Relaxed structures: GeSi8C

In GeSi8C, a fraction x of the Ge atoms was replaced by Pb. Every composition used one cell of 20 atoms with 2 of these sites, and the atoms and the lattice relaxed.

GeSi8C (Cm), relaxed in PBEsol:
{"group": "Cm", "cell": {"a": 6.431, "b": 3.717, "c": 15.453, "beta": 97.93}, "sites": [["C", "2a", 0.0515, 0, 0.1536], ["Ge", "2a", 0.3995, 0.5, 0.699], ["Si", "2a", 0.0931, 0, 0.2784], ["Si", "2a", 0.1551, 0.5, 0.9656], ["Si", "2a", 0.2058, 0.5, 0.1186], ["Si", "2a", 0.2524, 0, 0.7578], ["Si", "2a", 0.3034, 0, 0.9107], ["Si", "2a", 0.3477, 0.5, 0.5431], ["Si", "2a", 0.4455, 0, 0.3351], ["Si", "2a", 0.496, 0, 0.4881]]}

PbSi8C (Cm), relaxed in PBEsol (doubtful: the cell's symmetry or starting geometry may have kept it from a lower structure):
{"group": "Cm", "cell": {"a": 6.521, "b": 3.765, "c": 16.005, "beta": 97.85}, "sites": [["C", "2a", 0.0516, 0, 0.1545], ["Pb", "2a", 0.398, 0.5, 0.692], ["Si", "2a", 0.0917, 0, 0.2747], ["Si", "2a", 0.158, 0.5, 0.9757], ["Si", "2a", 0.2069, 0.5, 0.1239], ["Si", "2a", 0.2595, 0, 0.7776], ["Si", "2a", 0.3075, 0, 0.9244], ["Si", "2a", 0.3423, 0.5, 0.5253], ["Si", "2a", 0.4426, 0, 0.327], ["Si", "2a", 0.4921, 0, 0.4749]]}
